Relaxed structures: Al2PAs

In Al2PAs, one Al atom in 16 (site 3 of 4) was replaced by Zn or Ge. All runs used one cell of 32 atoms, in which the atoms and the lattice relaxed.

Al2PAs (R3), relaxed in r2SCAN:
{"group": "R3", "cell": {"a": 9.677, "c": 11.845}, "sites": [["Al", "3a", 0, 0, 0.1562], ["Al", "3a", 0, 0, 0.8398], ["Al", "9b", 0.0409, 0.7642, 0.6155], ["Al", "9b", 0.1133, 0.3993, 0.0543], ["As", "3a", 0, 0, 0.6377], ["As", "9b", 0.0932, 0.4043, 0.5482], ["P", "3a", 0, 0, 0.353], ["P", "9b", 0.0247, 0.7635, 0.1198]]}

Al2PAs (R3), relaxed in PBEsol:
{"group": "R3", "cell": {"a": 9.628, "c": 11.786}, "sites": [["Al", "3a", 0, 0, 0.1548], ["Al", "3a", 0, 0, 0.8392], ["Al", "9b", 0.0401, 0.7631, 0.6161], ["Al", "9b", 0.1138, 0.4001, 0.0547], ["As", "3a", 0, 0, 0.6344], ["As", "9b", 0.0919, 0.4054, 0.5479], ["P", "3a", 0, 0, 0.3535], ["P", "9b", 0.0224, 0.7625, 0.1207]]}

Al2PAs (R3), relaxed in r2SCAN+rVV10:
{"group": "R3", "cell": {"a": 9.654, "c": 11.818}, "sites": [["Al", "3a", 0, 0, 0.1559], ["Al", "3a", 0, 0, 0.8401], ["Al", "9b", 0.0406, 0.764, 0.6156], ["Al", "9b", 0.1131, 0.3994, 0.0542], ["As", "3a", 0, 0, 0.6375], ["As", "9b", 0.0931, 0.4045, 0.5481], ["P", "3a", 0, 0, 0.3532], ["P", "9b", 0.0245, 0.7634, 0.1198]]}

Al2PAs (R3), relaxed in HISS:
{"group": "R3", "cell": {"a": 9.628, "c": 11.786}, "sites": [["Al", "3a", 0, 0, 0.1565], ["Al", "3a", 0, 0, 0.8395], ["Al", "9b", 0.0414, 0.7643, 0.6154], ["Al", "9b", 0.1136, 0.3992, 0.0545], ["As", "3a", 0, 0, 0.6374], ["As", "9b", 0.093, 0.4046, 0.5481], ["P", "3a", 0, 0, 0.3533], ["P", "9b", 0.0244, 0.7633, 0.1198]]}

Zn substituting for Al (site 3 of 4) in Al2PAs (R3), 1 in 16, relaxed in r2SCAN:
32
Lattice="0.009 5.5218 7.8703 4.8393 2.818 -7.9051 -4.8473 2.8121 -7.9121" pbc="T T T"
Al -0.013 5.622 -13.896
As -0.013 5.63 -11.503
Al -1.552 3.772 -8.559
Al 2.357 5.192 -8.565
Al -0.834 7.825 -8.595
P -0.003 5.595 -8.18
As -2.411 2.641 -6.492
As 3.768 4.99 -6.507
As -1.384 9.141 -6.536
Al -0.005 5.577 -5.845
P 1.031 3.434 -5.388
P -2.41 5.783 -5.395
P 1.377 7.563 -5.409
Al -0.808 2.261 -4.606
Al 3.305 6.529 -4.605
Al -2.479 7.986 -4.617
Zn 2.329 3.069 -3.367
Al -3.29 4.746 -3.37
Al 0.949 8.854 -3.383
As -1.364 3.56 -2.551
As 2.449 5.392 -2.572
As -1.043 7.751 -2.585
Al 0.029 5.56 -2.083
P 2.438 8.502 -1.472
P 1.37 1.987 -1.422
P -3.802 6.17 -1.45
As 0.007 5.556 0.322
Al 0.939 3.227 0.602
Al -2.479 5.89 0.578
Al 1.536 7.544 0.583
P 0.008 5.54 3.688
Al 0.018 5.542 6.031

Zn substituting for Al (site 3 of 4) in Al2PAs (R3), 1 in 16, relaxed in PBEsol:
32
Lattice="0.0082 5.4895 7.8254 4.8131 2.8047 -7.8628 -4.8191 2.7986 -7.8686" pbc="T T T"
Al -0.008 5.594 -13.808
As -0.03 5.606 -11.397
Al -0.824 7.78 -8.554
Al -1.543 3.757 -8.518
Al 2.338 5.162 -8.526
P -0.002 5.564 -8.143
As -2.395 2.649 -6.453
As 3.73 4.954 -6.472
As -1.357 9.081 -6.498
Al -0.003 5.546 -5.797
P 1.058 3.429 -5.356
P -2.394 5.732 -5.377
P 1.348 7.534 -5.393
Al -0.798 2.246 -4.586
Al 3.289 6.499 -4.587
Al -2.472 7.948 -4.596
Zn 2.31 3.046 -3.357
Al -3.278 4.728 -3.361
Al 0.954 8.811 -3.375
As 2.437 5.371 -2.56
As -1.052 7.699 -2.57
As -1.344 3.53 -2.532
Al 0.03 5.53 -2.063
P -3.76 6.151 -1.455
P 2.425 8.427 -1.479
P 1.346 1.995 -1.441
As 0.009 5.526 0.36
Al 0.943 3.207 0.588
Al -2.469 5.848 0.566
Al 1.525 7.513 0.573
P 0.005 5.508 3.659
Al 0.017 5.512 6.012

Zn substituting for Al (site 3 of 4) in Al2PAs (R3), 1 in 16, relaxed in r2SCAN+rVV10:
32
Lattice="0.0089 5.507 7.8508 4.8272 2.8111 -7.8861 -4.8351 2.8054 -7.8929" pbc="T T T"
Al -0.013 5.608 -13.865
As -0.017 5.617 -11.472
Al -0.834 7.803 -8.575
Al -1.546 3.761 -8.537
Al 2.351 5.181 -8.544
P -0.002 5.58 -8.161
As -2.405 2.637 -6.475
As 3.757 4.976 -6.492
As -1.379 9.116 -6.522
Al -0.005 5.563 -5.825
P 1.033 3.427 -5.373
P -2.404 5.767 -5.383
P 1.371 7.546 -5.397
Al -0.808 2.254 -4.594
Al 3.299 6.51 -4.594
Al -2.472 7.971 -4.605
Zn 2.324 3.056 -3.362
Al -3.285 4.737 -3.363
Al 0.949 8.834 -3.377
As 2.443 5.377 -2.566
As -1.042 7.729 -2.578
As -1.36 3.549 -2.544
Al 0.029 5.545 -2.081
P 2.431 8.476 -1.47
P 1.366 1.986 -1.422
P -3.791 6.156 -1.447
As 0.007 5.542 0.324
Al 0.94 3.221 0.598
Al -2.473 5.871 0.574
Al 1.528 7.527 0.58
P 0.008 5.525 3.677
Al 0.018 5.528 6.02

Ge substituting for Al (site 3 of 4) in Al2PAs (R3), 1 in 16, spin-polarized, relaxed in r2SCAN:
32
Lattice="0.0007 5.4994 7.9062 4.863 2.8137 -7.951 -4.8677 2.8155 -7.9532" pbc="T T T"
Al 0.004 5.623 -14.012
As 0.102 5.642 -11.609
Al -0.842 7.802 -8.659
Al -1.527 3.755 -8.583
Al 2.366 5.164 -8.62
P 0.004 5.589 -8.224
As 3.779 4.976 -6.553
As -1.405 9.139 -6.599
As -2.424 2.662 -6.523
Al -0.042 5.634 -5.892
P 0.95 3.449 -5.478
P -2.422 5.864 -5.394
P 1.396 7.554 -5.439
Al -0.857 2.248 -4.631
Al 3.309 6.49 -4.647
Al -2.493 8.07 -4.615
Ge 2.382 2.889 -3.462
Al -3.254 4.816 -3.374
Al 0.965 8.808 -3.41
As -1.379 3.542 -2.565
As 2.438 5.207 -2.648
As -1.035 7.745 -2.596
Al 0.015 5.529 -2.086
P 2.443 8.462 -1.493
P -3.836 6.165 -1.44
P 1.371 1.966 -1.328
As -0.016 5.553 0.311
Al -2.497 5.902 0.586
Al 1.524 7.512 0.556
Al 0.929 3.261 0.669
P -0.013 5.522 3.727
Al -0.001 5.516 6.066

Ge substituting for Al (site 3 of 4) in Al2PAs (R3), 1 in 16, spin-polarized, relaxed in PBEsol:
32
Lattice="-0.001 5.4646 7.8647 4.8391 2.7999 -7.9131 -4.8421 2.8027 -7.9139" pbc="T T T"
Al 0.005 5.592 -13.937
As 0.098 5.624 -11.513
Al 2.347 5.125 -8.588
Al -0.839 7.752 -8.632
Al -1.512 3.738 -8.547
P 0.01 5.555 -8.188
As -1.385 9.075 -6.573
As -2.41 2.683 -6.485
As 3.741 4.936 -6.525
Al -0.043 5.612 -5.847
P 0.963 3.442 -5.447
P -2.407 5.832 -5.375
P 1.377 7.528 -5.426
Al -0.855 2.224 -4.613
Al 3.293 6.454 -4.626
Al -2.485 8.048 -4.593
Ge 2.366 2.833 -3.467
Al -3.233 4.811 -3.363
Al 0.971 8.764 -3.404
As 2.426 5.166 -2.648
As -1.043 7.689 -2.587
As -1.362 3.505 -2.548
Al 0.021 5.495 -2.07
P 2.431 8.375 -1.505
P -3.803 6.145 -1.438
P 1.355 1.976 -1.342
As -0.023 5.527 0.343
Al 1.509 7.482 0.547
Al -2.492 5.871 0.577
Al 0.93 3.245 0.663
P -0.014 5.482 3.705
Al -0.001 5.488 6.054

Ge substituting for Al (site 3 of 4) in Al2PAs (R3), 1 in 16, spin-polarized, relaxed in r2SCAN+rVV10:
32
Lattice="0.0004 5.4838 7.8866 4.8512 2.8065 -7.9319 -4.8557 2.8086 -7.934" pbc="T T T"
Al 0.004 5.609 -13.98
As 0.1 5.629 -11.578
Al -1.521 3.744 -8.562
Al 2.361 5.151 -8.6
Al -0.843 7.779 -8.639
P 0.006 5.573 -8.204
As -1.399 9.113 -6.585
As -2.417 2.661 -6.506
As 3.769 4.961 -6.539
Al -0.042 5.621 -5.871
P 0.951 3.441 -5.462
P -2.417 5.853 -5.381
P 1.392 7.536 -5.427
Al -0.858 2.24 -4.619
Al 3.302 6.47 -4.635
Al -2.487 8.061 -4.601
Ge 2.376 2.868 -3.459
Al -3.249 4.807 -3.368
Al 0.965 8.786 -3.404
As -1.376 3.531 -2.559
As 2.432 5.186 -2.645
As -1.035 7.722 -2.589
Al 0.016 5.514 -2.084
P 2.437 8.433 -1.492
P -3.826 6.149 -1.437
P 1.368 1.965 -1.329
As -0.017 5.539 0.312
Al -2.491 5.886 0.583
Al 1.519 7.493 0.554
Al 0.929 3.256 0.666
P -0.014 5.505 3.716
Al -0.001 5.501 6.054

Ge substituting for Al (site 3 of 4) in Al2PAs (R3), 1 in 16, spin-polarized, relaxed in HISS:
32
Lattice="0.0011 5.4703 7.8649 4.8364 2.7985 -7.909 -4.8432 2.8012 -7.9122" pbc="T T T"
Al 0.002 5.594 -13.934
As 0.09 5.613 -11.544
Al 2.352 5.134 -8.578
Al -0.837 7.761 -8.616
Al -1.523 3.738 -8.539
P 0.005 5.559 -8.18
As -1.396 9.089 -6.564
As -2.412 2.652 -6.488
As 3.758 4.949 -6.522
Al -0.042 5.604 -5.86
P 0.952 3.431 -5.442
P -2.412 5.829 -5.368
P 1.387 7.516 -5.41
Al -0.85 2.237 -4.608
Al 3.289 6.456 -4.625
Al -2.482 8.022 -4.595
Ge 2.368 2.877 -3.442
Al -3.238 4.789 -3.356
Al 0.954 8.761 -3.391
As -1.373 3.523 -2.552
As 2.425 5.174 -2.636
As -1.035 7.702 -2.582
Al 0.014 5.5 -2.072
P 2.429 8.415 -1.487
P -3.815 6.134 -1.433
P 1.367 1.962 -1.33
As -0.016 5.527 0.312
Al -2.485 5.875 0.584
Al 1.521 7.473 0.558
Al 0.922 3.244 0.664
P -0.012 5.491 3.704
Al 0.001 5.489 6.03
